Computed properties of Mg2SnCdSe4 (P4/mmm)

Mg2SnCdSe4 was derived from Mg2SnZnO4 (P4/mmm; itself made from Mg3ZnO4 by substitution) by replacing Zn by Cd, then replacing O by Se.

Method
We optimised the atoms and lattice with plane-wave PBEsol in GPAW, keeping the symmetry. For comparison we relaxed it with the machine-learned potential MACE-MPA-0.

Computing times, on virtual CPUs of a shared server
Method | k-points | One run
PBEsol (GPAW) | 9×9×3 | 3.2 min on 2 CPUs
r2SCAN (VASP) | 9×9×3 | not given
MACE-MPA-0 | n/a | under 1 s on 1 CPU
One run is the wall time to compute the 8-atom cell from scratch, at fixed geometry with those k-points, plus any analysis of its bands, orbitals and charges, which differs between methods.

The density of states is a broadened average over interpolated bands, and can be 20% or more from the value at the Fermi level itself.

Structure
The crystal is tetragonal (P4/mmm). Its primitive cell in POSCAR format:
Mg2SnCdSe4
1.0
4.0044 0 0
0 4.0044 0
0 0 11.2505
Se Mg Cd Sn
4 2 1 1
Direct
0 0 0.2441
0.5 0.5 0
0 0 0.7559
0.5 0.5 0.5
0.5 0.5 0.7564
0.5 0.5 0.2436
0 0 0
0 0 0.5

Stability
At 0 K, MACE-MPA-0 finds it unstable, with imaginary vibration in a supercell of 32 atoms (down to 38i cm⁻¹).

Properties
Method | Formation energy (eV/atom) | Volume per atom (Å³) | Bulk modulus (GPa) | Density of states at E_F (states/eV per atom)
PBEsol | −0.813 | 22.55 | n/a | 0.11
MACE-MPA-0 | −0.803 | 23.55 | 57 | n/a

It has no band gap in PBEsol.